Computed properties of TaMoRuCo (Pmmm)

TaMoRuCo was built from NbMoRuCo (Pmmm; itself made from NbRu3 by substitution) by replacing Nb by Ta.

VASP relaxed the cell in PBEsol, with PBE PAW potentials (Co, Mo_sv, Ru_pv, Ta_pv), a 450 eV cutoff, Gaussian smearing of 0.1 eV. A copy was also relaxed with the machine-learned potential PET-OMat-S and PBE (Quantum ESPRESSO).

Computing times, on virtual CPUs of a shared server
Method | k-points | One run
PBEsol (VASP) | 10×11×10 | not given
PBE (Quantum ESPRESSO) | 10×11×10 | 70 s on 8 CPUs
TPSS (Quantum ESPRESSO) | 10×11×10 | 3.9 min on 8 CPUs
PET-OMat-S | n/a | under 1 s on 1 CPU
One run is the wall time to compute the 4-atom cell from scratch, at fixed geometry with those k-points, plus any analysis of its bands, orbitals and charges, which differs between methods.

The density of states is a broadened average over interpolated bands, and can be 20% or more from the value at the Fermi level itself. The properties listed below are for a state with no moment on Co. The Fermi velocity is from interpolated bands, which at times puts it 10 to 20% too low.

The crystal is orthorhombic (Pmmm). Its primitive cell in fractional coordinates:
a, b, c = 3.849, 3.675, 3.964 Å; α, β, γ = 90°, 90°, 90°
Co 0.5 0.5 0
Ta 0 0 0
Mo 0.5 0 0.5
Ru 0 0.5 0.5

At 0 K, PET-OMat-S finds it unstable, with imaginary vibration in a supercell of 32 atoms (down to 72i cm⁻¹).

Property | PBEsol | PET-OMat-S | PBE
Formation energy (eV/atom) | −0.062 | −0.054 | −0.047
Volume per atom (Å³) | 14.02 | 14.49 | 14.47
Bulk modulus (GPa) | n/a | 240 | n/a
Density of states at E_F (states/eV per atom) | 1.03 | n/a | 1.07
Mean Fermi velocity (10⁵ m/s) | 4.5 | n/a | 4.3

It has no band gap in PBEsol, and the states at the Fermi level are mainly Co d and Mo d.